Li3Cu (Fm-3m)

This crystal was derived from Li3Au (Fm-3m) by replacing Au by Cu.

How was it computed?
The geometry is from r2SCAN (our DFT code, 500 eV cutoff) under symmetry constraints. Values from PBEsol (our DFT code) follow a separate relaxation.

Computing times, on virtual CPUs of a shared AMD EPYC server
Method | k-points | One run
r2SCAN (our DFT code) | 10×10×10 | 14 s on 1 CPU
PBEsol (our DFT code) | 10×10×10 | 12 s on 1 CPU
rMS-RPBEl (VASP) | 10×10×10 | not given
r2SCAN+D3(BJ)-ATM (our DFT code) | 10×10×10 | 8.8 s on 1 CPU
HSE06 (our DFT code) | 8×8×8 | 26 s on 2 CPUs
RPA@r2SCAN (VASP) | n/a | not given
One run is the wall time to compute the 4-atom cell from scratch, at fixed geometry with those k-points, plus any analysis of its bands, orbitals and charges, which differs between methods. The RPA's time for a cell covers about twenty starts of its program, on the primitive cell and several k-meshes, which count as one run.

The plasma energy is the unscreened one, from the bands' slopes on the Fermi surface, which was sampled on a fine grid of its own, and not on the k-mesh. It is not the plasmon's energy, which is shifted by transitions between bands. Among metals that have been measured, Drude fits to optical data mostly come within 10% of such values for simple and noble metals. They are up to about 40% lower for transition metals and their compounds, and lower still for strongly correlated ones. The product ρλ of resistivity and mean free path follows from the Fermi surface alone, which was sampled on a fine grid of its own, and not on the k-mesh. It assumes one mean free path λ for all electrons, and gives neither ρ nor λ by itself. The smaller it is, the less resistivity a thin film's or wire's surfaces add. As a guide to real films it is rough: among metals that have been measured, fits to resistivity against thickness match it for some, and are larger for most, at times tenfold.

Where are the atoms?
The crystal is cubic, Fm-3m (No. 225), with a = 6.228 Å. Its sites are Li 4a (0, 0, 0), 8c (1/4, 1/4, 1/4); Cu 4b (0, 0, 1/2).

What does the calculation predict?
Formation energy (eV/atom): r2SCAN gives 0.058, PBEsol gives 0.052
Volume per atom (Å³): r2SCAN gives 15.10, PBEsol gives 14.71
Drude plasma energy (mean over directions), in eV: r2SCAN gives 6.46, PBEsol gives 6.26
Resistivity times mean free path, ρλ (mean over directions), in 10⁻¹⁶ Ω m²: r2SCAN gives 10.18, PBEsol gives 10.01

It has no band gap in r2SCAN, and the states at the Fermi level are mainly Li s and Li p. It has none in HSE06 either.

What is known of its stability?
At 0 K, PBEsol finds an imaginary vibration in a supercell of 256 atoms, which may only come from too few k-points, though WC in the program GPAW finds no imaginary vibration at the zone centre. In r2SCAN it is unstable against its elements. The RPA's numerical error is about 5 meV per atom in a crystal with a clear gap and 15 in one without, or at times three times that, so it doesn't resolve smaller differences. In RPA@r2SCAN (VASP), at the r2SCAN geometry, this crystal's formation energy from the elements is 0.040 eV/atom.